Relaxed structures: In3PAsSb

In In3PAsSb, one In atom in 12 (next to 2 As and 2 P) was replaced by Mg or Ge. All runs used one cell of 24 atoms, in which the atoms and the lattice relaxed.

In3PAsSb (P-4m2), relaxed in LDA (CP2K):
{"group": "P-4m2", "cell": {"a": 4.332, "c": 18.306}, "sites": [["As", "2e", 0, 0, 0.3431], ["In", "2g", 0, 0.5, 0.0761], ["In", "2g", 0, 0.5, 0.4243], ["In", "2g", 0, 0.5, 0.7383], ["P", "1a", 0, 0, 0], ["P", "1c", 0.5, 0.5, 0.5], ["Sb", "2f", 0.5, 0.5, 0.1689]]}

Mg substituting for In (next to 2 As and 2 P) in In3PAsSb (P-4m2), 1 in 12, relaxed in r2SCAN (our DFT code):
24
Lattice="4.3718 4.313 0 -4.3718 4.313 0 0 -4.313 18.7487" pbc="T T T"
In 0 2.157 1.431
In 0 6.47 1.42
Sb -2.191 2.157 3.159
Sb 2.191 2.157 3.159
In -2.186 4.313 5.021
In 2.186 4.313 5.021
As 0 -0.028 6.465
As 0 4.341 6.465
In 0 2.157 7.995
Mg 0 6.47 8.024
P -2.187 2.157 9.351
P 2.187 2.157 9.351
In -2.186 0 10.747
In 2.186 0 10.747
As 0 -0.012 12.293
As 0 4.325 12.293
In 0 -2.157 13.813
In 0 2.157 13.782
Sb -2.177 2.157 15.554
Sb 2.177 2.157 15.554
In -2.186 0 17.313
In 2.186 0 17.313
P 0 -0.003 18.73
P 0 4.316 18.73

Mg substituting for In (next to 2 As and 2 P) in In3PAsSb (P-4m2), 1 in 12, relaxed in PBEsol (our DFT code):
24
Lattice="4.3546 4.2894 0 -4.3546 4.2894 0 0 -4.2894 18.6534" pbc="T T T"
In 0 2.145 1.422
In 0 6.434 1.411
Sb -2.182 2.145 3.14
Sb 2.182 2.145 3.14
In -2.177 4.289 4.988
In 2.177 4.289 4.988
As 0 -0.031 6.429
As 0 4.321 6.429
In 0 2.145 7.949
Mg 0 6.434 7.995
P -2.172 2.145 9.303
P 2.172 2.145 9.303
In -2.177 0 10.695
In 2.177 0 10.695
As 0 -0.015 12.23
As 0 4.305 12.23
In 0 2.145 13.714
In 0 -2.145 13.753
Sb -2.166 2.145 15.476
Sb 2.166 2.145 15.476
In -2.177 0 17.231
In 2.177 0 17.231
P 0 -0.003 18.634
P 0 4.293 18.634

Mg substituting for In (next to 2 As and 2 P) in In3PAsSb (P-4m2), 1 in 12, relaxed in LDA (CP2K):
24
Lattice="4.3251 4.2632 0 -4.3251 4.2632 0 0 -4.2632 18.5078" pbc="T T T"
In 0 2.132 1.418
In 0 6.395 1.401
Sb -2.17 2.132 3.112
Sb 2.17 2.132 3.112
In -2.163 4.263 4.931
In 2.163 4.263 4.931
As 0 -0.018 6.368
As 0 4.281 6.368
In 0 2.132 7.897
Mg 0 6.395 7.889
P -2.163 2.132 9.234
P 2.163 2.132 9.234
In -2.163 0 10.621
In 2.163 0 10.621
As 0 -0.014 12.144
As 0 4.277 12.144
In 0 2.132 13.621
In 0 -2.132 13.658
Sb -2.151 2.132 15.362
Sb 2.151 2.132 15.362
In -2.163 0 17.097
In 2.163 0 17.097
P 0 -4.259 18.491
P 0 -0.004 18.491

Ge substituting for In (next to 2 As and 2 P) in In3PAsSb (P-4m2), 1 in 12, relaxed in r2SCAN (our DFT code):
24
Lattice="4.3895 4.3758 0 -4.3895 4.3758 0 0 -4.3758 18.3698" pbc="T T T"
P 0 4.387 0.017
P 0 8.741 0.017
In 0 2.188 1.404
In 0 6.564 1.453
Sb -2.17 2.188 3.159
Sb 2.17 2.188 3.159
In -2.195 4.376 4.886
In 2.195 4.376 4.886
As 0 -0.084 6.408
As 0 4.46 6.408
In 0 2.188 7.823
Ge 0 6.564 7.811
P -2.287 2.188 9.085
P 2.287 2.188 9.085
In -2.195 0 10.506
In 2.195 0 10.506
As 0 0.025 12.001
As 0 4.351 12.001
In 0 -2.188 13.489
In 0 2.188 13.546
Sb -2.212 2.188 15.238
Sb 2.212 2.188 15.238
In -2.195 0 16.971
In 2.195 0 16.971

Ge substituting for In (next to 2 As and 2 P) in In3PAsSb (P-4m2), 1 in 12, relaxed in PBEsol (our DFT code):
24
Lattice="4.3699 4.3565 0 -4.3699 4.3565 0 0 -4.3565 18.2641" pbc="T T T"
P 0 4.37 0.017
P 0 8.699 0.017
In 0 2.178 1.389
In 0 6.535 1.447
Sb -2.157 2.178 3.14
Sb 2.157 2.178 3.14
In -2.185 4.357 4.857
In 2.185 4.357 4.857
As 0 -0.083 6.372
As 0 4.44 6.372
In 0 2.178 7.781
Ge 0 6.535 7.766
P -2.281 2.178 9.031
P 2.281 2.178 9.031
In -2.185 0 10.442
In 2.185 0 10.442
As 0 0.029 11.932
As 0 4.327 11.932
In 0 -2.178 13.405
In 0 2.178 13.476
Sb -2.207 2.178 15.152
Sb 2.207 2.178 15.152
In -2.185 0 16.877
In 2.185 0 16.877

Ge substituting for In (next to 2 As and 2 P) in In3PAsSb (P-4m2), 1 in 12, relaxed in LDA (CP2K):
24
Lattice="4.3382 4.3262 0 -4.3382 4.3262 0 0 -4.3262 18.1098" pbc="T T T"
P 0 4.34 0.019
P 0 8.638 0.019
In 0 2.163 1.382
In 0 6.489 1.441
Sb -2.141 2.163 3.114
Sb 2.141 2.163 3.114
In -2.169 4.326 4.813
In 2.169 4.326 4.813
As 0 -0.086 6.318
As 0 4.412 6.318
In 0 2.163 7.715
Ge 0 6.489 7.693
P -2.271 2.163 8.949
P 2.271 2.163 8.949
In -2.169 0 10.353
In 2.169 0 10.353
As 0 0.031 11.833
As 0 4.295 11.833
In 0 -2.163 13.294
In 0 2.163 13.37
Sb -2.193 2.163 15.026
Sb 2.193 2.163 15.026
In -2.169 0 16.732
In 2.169 0 16.732
